Relaxed structures: Cu2MnGaSe4

Biaxial strain was applied to Cu2MnGaSe4 in the (001) plane. Positive strain is tensile. The atoms and the rest of the lattice relaxed, so that the only stress is the imposed one.

Cu2MnGaSe4 (I-4), spin-polarized, relaxed in PBE (VASP):
{"group": "I-4", "cell": {"a": 5.631, "c": 11.372}, "sites": [["Cu", "2a", 0, 0, 0], ["Cu", "2d", 0, 0.5, 0.75], ["Ga", "2b", 0, 0, 0.5], ["Mn", "2c", 0, 0.5, 0.25], ["Se", "8g", 0.2431, 0.251, 0.8753]]}

Cu2MnGaSe4 (I-4), -1.6% biaxial strain in the (001) plane, spin-polarized, relaxed in PBE (VASP):
{"group": "I-4", "cell": {"a": 5.541, "c": 11.608}, "sites": [["Cu", "2a", 0, 0, 0], ["Cu", "2d", 0, 0.5, 0.75], ["Ga", "2b", 0, 0, 0.5], ["Mn", "2c", 0, 0.5, 0.25], ["Se", "8g", 0.2427, 0.2505, 0.8756]]}

Cu2MnGaSe4 (I-4), -0.8% biaxial strain in the (001) plane, spin-polarized, relaxed in PBE (VASP):
{"group": "I-4", "cell": {"a": 5.586, "c": 11.491}, "sites": [["Cu", "2a", 0, 0, 0], ["Cu", "2d", 0, 0.5, 0.75], ["Ga", "2b", 0, 0, 0.5], ["Mn", "2c", 0, 0.5, 0.25], ["Se", "8g", 0.2429, 0.2507, 0.8755]]}

Cu2MnGaSe4 (I-4), +0.8% biaxial strain in the (001) plane, spin-polarized, relaxed in PBE (VASP):
{"group": "I-4", "cell": {"a": 5.677, "c": 11.252}, "sites": [["Cu", "2a", 0, 0, 0], ["Cu", "2d", 0, 0.5, 0.75], ["Ga", "2b", 0, 0, 0.5], ["Mn", "2c", 0, 0.5, 0.25], ["Se", "8g", 0.2434, 0.2513, 0.8751]]}

Cu2MnGaSe4 (I-4), +1.6% biaxial strain in the (001) plane, spin-polarized, relaxed in PBE (VASP):
{"group": "I-4", "cell": {"a": 5.722, "c": 11.13}, "sites": [["Cu", "2a", 0, 0, 0], ["Cu", "2d", 0, 0.5, 0.75], ["Ga", "2b", 0, 0, 0.5], ["Mn", "2c", 0, 0.5, 0.25], ["Se", "8g", 0.2436, 0.2516, 0.8749]]}

Cu2MnGaSe4 (I-4), +1.6% biaxial strain in the (001) plane, other dimensions held, spin-polarized, relaxed in PBE (VASP):
{"group": "I-4", "cell": {"a": 5.722, "c": 11.372}, "sites": [["Cu", "2a", 0, 0, 0], ["Cu", "2d", 0, 0.5, 0.75], ["Ga", "2b", 0, 0, 0.5], ["Mn", "2c", 0, 0.5, 0.25], ["Se", "8g", 0.2437, 0.2517, 0.8753]]}
